Relaxed structures: CoNi3Si2

In CoNi3Si2, every Co atom was replaced by Ru, Pd or Ir. Each began in the structure of CoNi3Si2, and the atoms and the lattice relaxed within its symmetry.

IrNi3Si2 (P-3m1), held on the lattice of CoNi3Si2, relaxed in PBE (VASP):
{"group": "P-3m1", "cell": {"a": 3.89, "c": 4.988}, "sites": [["Ir", "1b", 0, 0, 0.5], ["Ni", "1a", 0, 0, 0], ["Ni", "2d", "1/3", "2/3", 0.2202], ["Si", "2d", "1/3", "2/3", 0.7437]]}
